Relaxed structures: Pd4Zn2GaSn

One point defect at a time was put into Pd4Zn2GaSn: Zn vacancy (14-fold site); Pd vacancy; Sn-on-Pd antisite. The perfect cell has 32 atoms. Its lattice was held, and the atoms relaxed.

A neutral Zn vacancy (14-fold site) in Pd4Zn2GaSn (P4/mmm), 32-atom cell, relaxed in r2SCAN:
{"group": "I4/mmm", "cell": {"a": 8.637, "c": 12.917}, "sites": [["Ga", "4d", 0, 0.5, 0.25], ["Ga", "4e", 0, 0, 0.2553], ["Pd", "16n", 0, 0.2514, 0.3782], ["Pd", "16n", 0, 0.2516, 0.1426], ["Sn", "8h", 0.2331, 0.2331, 0], ["Zn", "2b", 0, 0, 0.5], ["Zn", "4c", 0, 0.5, 0], ["Zn", "8f", 0.25, 0.25, 0.25]]}

A neutral Zn vacancy (14-fold site) in Pd4Zn2GaSn (P4/mmm), 32-atom cell, relaxed in PBEsol:
{"group": "I4/mmm", "cell": {"a": 8.586, "c": 12.864}, "sites": [["Ga", "4d", 0, 0.5, 0.25], ["Ga", "4e", 0, 0, 0.2556], ["Pd", "16n", 0, 0.2514, 0.3781], ["Pd", "16n", 0, 0.2515, 0.1424], ["Sn", "8h", 0.2326, 0.2326, 0], ["Zn", "2b", 0, 0, 0.5], ["Zn", "4c", 0, 0.5, 0], ["Zn", "8f", 0.25, 0.25, 0.25]]}

A neutral Zn vacancy (14-fold site) in Pd4Zn2GaSn (P4/mmm), 32-atom cell, relaxed in r2SCAN+SOC:
{"group": "I4/mmm", "cell": {"a": 8.635, "c": 12.92}, "sites": [["Ga", "4d", 0, 0.5, 0.25], ["Ga", "4e", 0, 0, 0.2551], ["Pd", "16n", 0, 0.2513, 0.378], ["Pd", "16n", 0, 0.2517, 0.1424], ["Sn", "8h", 0.2332, 0.2332, 0], ["Zn", "2b", 0, 0, 0.5], ["Zn", "4c", 0, 0.5, 0], ["Zn", "8f", 0.25, 0.25, 0.25]]}

A neutral Pd vacancy in Pd4Zn2GaSn (P4/mmm), 32-atom cell, relaxed in r2SCAN:
{"group": "Imm2", "cell": {"a": 8.637, "b": 8.637, "c": 12.917}, "sites": [["Ga", "4c", 0.2471, 0, 0.4984], ["Ga", "4c", 0.2499, 0, 0.9992], ["Pd", "2a", 0, 0, 0.1206], ["Pd", "2a", 0, 0, 0.6143], ["Pd", "2a", 0, 0, 0.8826], ["Pd", "2b", 0, 0.5, 0.1286], ["Pd", "2b", 0, 0.5, 0.3805], ["Pd", "2b", 0, 0.5, 0.6122], ["Pd", "2b", 0, 0.5, 0.885], ["Pd", "8e", 0.2442, 0.249, 0.8821], ["Pd", "8e", 0.2476, 0.2512, 0.6166], ["Sn", "4d", 0, 0.2398, 0.2557], ["Sn", "4d", 0, 0.252, 0.7482], ["Zn", "4c", 0.2497, 0, 0.7494], ["Zn", "4c", 0.2497, 0.5, 0.752], ["Zn", "4d", 0, 0.2393, 0.4926], ["Zn", "4d", 0, 0.2529, 0.004]]}

A neutral Pd vacancy in Pd4Zn2GaSn (P4/mmm), 32-atom cell, relaxed in PBEsol:
{"group": "Imm2", "cell": {"a": 8.586, "b": 8.586, "c": 12.864}, "sites": [["Ga", "4c", 0.2458, 0, 0.4975], ["Ga", "4c", 0.2499, 0, 0.9996], ["Pd", "2a", 0, 0, 0.1201], ["Pd", "2a", 0, 0, 0.6153], ["Pd", "2a", 0, 0, 0.8824], ["Pd", "2b", 0, 0.5, 0.1282], ["Pd", "2b", 0, 0.5, 0.3807], ["Pd", "2b", 0, 0.5, 0.6121], ["Pd", "2b", 0, 0.5, 0.8851], ["Pd", "8e", 0.2437, 0.2479, 0.8821], ["Pd", "8e", 0.2479, 0.2505, 0.6166], ["Sn", "4d", 0, 0.2391, 0.2561], ["Sn", "4d", 0, 0.2525, 0.748], ["Zn", "4c", 0.2499, 0.5, 0.7522], ["Zn", "4c", 0.25, 0, 0.7493], ["Zn", "4d", 0, 0.2389, 0.4926], ["Zn", "4d", 0, 0.253, 0.0041]]}

A neutral Pd vacancy in Pd4Zn2GaSn (P4/mmm), 32-atom cell, relaxed in r2SCAN+SOC:
{"group": "Imm2", "cell": {"a": 8.635, "b": 8.635, "c": 12.92}, "sites": [["Ga", "4c", 0.2469, 0, 0.4983], ["Ga", "4c", 0.2498, 0, 0.9992], ["Pd", "2a", 0, 0, 0.1206], ["Pd", "2a", 0, 0, 0.6144], ["Pd", "2a", 0, 0, 0.8826], ["Pd", "2b", 0, 0.5, 0.1286], ["Pd", "2b", 0, 0.5, 0.3806], ["Pd", "2b", 0, 0.5, 0.6121], ["Pd", "2b", 0, 0.5, 0.8851], ["Pd", "8e", 0.2443, 0.249, 0.8821], ["Pd", "8e", 0.2475, 0.2512, 0.6165], ["Sn", "4d", 0, 0.2398, 0.2557], ["Sn", "4d", 0, 0.252, 0.7483], ["Zn", "4c", 0.2497, 0, 0.7494], ["Zn", "4c", 0.2498, 0.5, 0.7521], ["Zn", "4d", 0, 0.2392, 0.4926], ["Zn", "4d", 0, 0.2529, 0.004]]}

A neutral Sn-on-Pd antisite in Pd4Zn2GaSn (P4/mmm), 32-atom cell, relaxed in r2SCAN:
32
Lattice="0 8.6375 0 -8.6375 0 0 4.3187 4.3187 6.4584" pbc="T T T"
Zn -4.319 4.374 0.013
Sn -6.396 6.478 0.014
Sn -2.242 6.478 0.014
Zn -4.319 8.582 0.013
Pd -4.319 2.159 1.585
Pd 0 6.478 1.602
Pd -6.522 4.286 1.723
Pd -2.116 4.286 1.723
Pd -6.522 8.671 1.723
Pd -2.116 8.671 1.723
Pd -4.319 6.478 1.754
Sn 0 2.159 1.878
Ga -4.319 4.293 3.183
Zn -2.128 6.478 3.196
Zn 2.128 6.478 3.196
Ga -4.319 8.664 3.183
Ga 0 4.52 3.346
Ga 0 8.437 3.346
Zn -6.27 10.797 3.3
Zn -2.367 10.797 3.3
Pd -4.319 6.478 4.646
Pd 0 10.797 4.616
Pd -2.196 4.31 4.733
Pd 2.196 4.31 4.733
Pd -2.196 8.646 4.733
Pd 2.196 8.646 4.733
Pd 0 6.478 4.874
Pd -4.319 10.797 4.916
Zn -4.319 4.303 6.39
Sn -2.164 6.478 6.379
Sn 2.164 6.478 6.379
Zn -4.319 8.653 6.39

A neutral Sn-on-Pd antisite in Pd4Zn2GaSn (P4/mmm), 32-atom cell, relaxed in PBEsol:
32
Lattice="0 8.5862 0 -8.5862 0 0 4.2931 4.2931 6.4322" pbc="T T T"
Zn -4.293 4.349 0.008
Sn -6.351 6.44 0.013
Sn -2.235 6.44 0.013
Zn -4.293 8.53 0.008
Pd -4.293 2.147 1.579
Pd 0 6.44 1.584
Pd -6.474 4.268 1.715
Pd -2.112 4.268 1.715
Pd -6.474 8.611 1.715
Pd -2.112 8.611 1.715
Pd -4.293 6.44 1.76
Sn 0 2.147 1.866
Ga -4.293 4.263 3.176
Zn -2.109 6.44 3.191
Zn 2.109 6.44 3.191
Ga -4.293 8.617 3.176
Ga 0 4.496 3.327
Ga 0 8.384 3.327
Zn -6.239 10.733 3.279
Zn -2.347 10.733 3.279
Pd -4.293 6.44 4.634
Pd 0 10.733 4.593
Pd -2.184 4.279 4.712
Pd 2.184 4.279 4.712
Pd -2.184 8.601 4.712
Pd 2.184 8.601 4.712
Pd 0 6.44 4.858
Pd -4.293 10.733 4.897
Zn -4.293 4.281 6.371
Sn -2.15 6.44 6.354
Sn 2.15 6.44 6.354
Zn -4.293 8.598 6.371

A neutral Sn-on-Pd antisite in Pd4Zn2GaSn (P4/mmm), 32-atom cell, relaxed in r2SCAN+SOC:
32
Lattice="0 8.635 0 -8.635 0 0 4.3175 4.3175 6.4598" pbc="T T T"
Zn -4.318 4.374 0.013
Sn -6.393 6.476 0.014
Sn -2.242 6.476 0.014
Zn -4.318 8.579 0.013
Pd -4.318 2.159 1.583
Pd 0 6.476 1.6
Pd -6.519 4.285 1.723
Pd -2.116 4.285 1.723
Pd -6.519 8.667 1.723
Pd -2.116 8.667 1.723
Pd -4.318 6.476 1.755
Sn 0 2.159 1.88
Ga -4.318 4.29 3.184
Zn -2.126 6.476 3.197
Zn 2.126 6.476 3.197
Ga -4.318 8.662 3.184
Ga 0 4.52 3.346
Ga 0 8.433 3.346
Zn -6.267 10.794 3.3
Zn -2.368 10.794 3.3
Pd -4.318 6.476 4.646
Pd 0 10.794 4.615
Pd -2.195 4.308 4.734
Pd 2.195 4.308 4.734
Pd -2.195 8.644 4.734
Pd 2.195 8.644 4.734
Pd 0 6.476 4.878
Pd -4.318 10.794 4.92
Zn -4.318 4.303 6.392
Sn -2.165 6.476 6.38
Sn 2.165 6.476 6.38
Zn -4.318 8.65 6.392
